Relaxed structures: Y6ZnTe3S2

One point defect at a time was put into Y6ZnTe3S2: Te-on-Y antisite (site 2 of 2); Te interstitial. The perfect cell has 36 atoms. Its lattice was held, and the atoms relaxed.

A neutral Te-on-Y antisite (site 2 of 2) in Y6ZnTe3S2 (C2/m), 36-atom cell, relaxed in r2SCAN:
36
Lattice="-1.2123 -6.1932 -7.0147 -1.2123 6.1932 -7.0147 9.5368 0 -7.0148" pbc="T T T"
Te 5.939 -2.062 -17.511
Te 2.365 0.011 -17.53
Y 7.056 3.953 -15.706
Y 7.075 0.103 -15.577
Y 3.633 2.067 -15.593
Y 7.2 -4.093 -15.454
Y 3.565 -2.023 -15.497
Y -0.047 0.011 -15.521
Zn 8.066 5.801 -14.331
S 8.205 -1.8 -14.054
S 1.465 2.109 -14.084
S 4.796 -4.094 -13.995
S 1.154 -1.996 -13.976
Zn 4.74 0.039 -14.003
Y 5.918 -1.951 -12.457
Y 2.387 0.059 -12.473
Y 5.948 2.097 -12.518
Te 7.08 -4.132 -10.602
Te -0.017 -4.074 -10.484
Te 3.526 -2.038 -10.46
Te 7.142 0.078 -10.478
Te 3.588 2.116 -10.491
Te -0.008 4.087 -10.515
Te 0.066 -0.08 -10.329
Y 4.743 0.049 -8.487
Y 1.197 2.097 -8.499
Y 1.156 -2.119 -8.333
S 5.936 -2.044 -7.015
Zn 2.381 0.032 -6.956
S -1.182 2.065 -6.971
Te -0.268 -4.817 -6.128
Y 7.189 0.003 -5.521
Y 3.59 2.092 -5.466
Y -0.013 4.271 -5.46
Y 3.565 -2.026 -5.445
Y 0.016 0.013 -5.426

A neutral Te-on-Y antisite (site 2 of 2) in Y6ZnTe3S2 (C2/m), 36-atom cell, relaxed in PBEsol:
36
Lattice="-1.1916 -6.0854 -6.9313 -1.1916 6.0854 -6.9313 9.3784 0 -6.9322" pbc="T T T"
Te 5.84 -1.989 -17.312
Te 2.365 0.012 -17.35
Y 6.873 3.799 -15.528
Y 7.004 0.094 -15.367
Y 3.525 2.055 -15.396
Y 7.049 -3.946 -15.282
Y 3.485 -2.022 -15.322
Y 0.061 0.03 -15.334
S 8.112 -1.819 -13.851
S 1.354 2.072 -13.881
S 4.711 -4.015 -13.83
S 1.15 -1.969 -13.808
Zn 4.659 0.038 -13.833
Y 5.862 2.095 -12.35
Y 5.838 -1.961 -12.293
Y 2.306 0.047 -12.321
Te 6.943 -4.12 -10.481
Te 3.522 2.052 -10.359
Te -0.032 4.041 -10.398
Te -0.007 -4.015 -10.348
Te 3.474 -1.974 -10.324
Te 7.034 0.073 -10.347
Te 0.059 -0.036 -10.219
Y 4.724 0.051 -8.384
Y 1.155 2.125 -8.4
Y 1.138 -2.079 -8.275
Zn 9.174 -0.385 -7.363
S 5.834 -2.016 -6.932
Zn 2.349 0.047 -6.877
S -1.165 2.049 -6.883
Te -0.328 -4.797 -5.961
Y 7.081 0.005 -5.508
Y 3.524 -2.028 -5.371
Y -0.028 0.037 -5.366
Y 3.559 2.109 -5.384
Y 0.017 4.169 -5.396
